Computed properties of InGeGaTe3 (P3m1)

The starting structure is that of InTe (Fm-3m), with 1/3 of the In replaced by Ge and 1/3 of the In replaced by Ga in one ordered arrangement.

The geometry is from PBEsol (our DFT code, 420 eV cutoff) under symmetry constraints. Values from the machine-learned potential MACE-MPA-0 follow a separate relaxation.

Computing times, on virtual CPUs of a shared AMD EPYC server
Method | k-points | One run
PBEsol (our DFT code) | 10×10×4 | 44 s on 1 CPU
MS1 (VASP) | 10×10×4 | not given
r2SCAN (VASP) | 10×10×4 | not given
HSE06 (our DFT code) | 5×5×2 | 58 s on 1 CPU
MACE-MPA-0 | n/a | under 1 s on 1 CPU
One run is the wall time to compute the 6-atom cell from scratch, at fixed geometry with those k-points, plus any analysis of its bands, orbitals and charges, which differs between methods.

PBEsol: This metal's shear constants change too much with the k-mesh or smearing to give. The density of states is a broadened average over interpolated bands, and can be 20% or more from the value at the Fermi level itself.

The crystal is trigonal, P3m1 (No. 156), with a = 4.254 Å, c = 10.149 Å. Its sites are Ga 1c (2/3, 1/3, 0.6616); Ge 1b (1/3, 2/3, 0.3422); In 1a (0, 0, 0.9983); Te 1b (1/3, 2/3, 0.8254), 1a (0, 0, 0.4981), 1c (2/3, 1/3, 0.1744).

Property | PBEsol | MACE-MPA-0
Formation energy (eV/atom) | −0.184 | −0.225
Volume per atom (Å³) | 26.51 | 28.07
Bulk modulus (GPa) | 50 | 42
Density of states at E_F (states/eV per atom) | 0.43 | n/a
Highest phonon at Γ (cm⁻¹) | 140 | 134

It has no band gap in PBEsol.

At 0 K, PBEsol finds no imaginary vibration at the zone centre.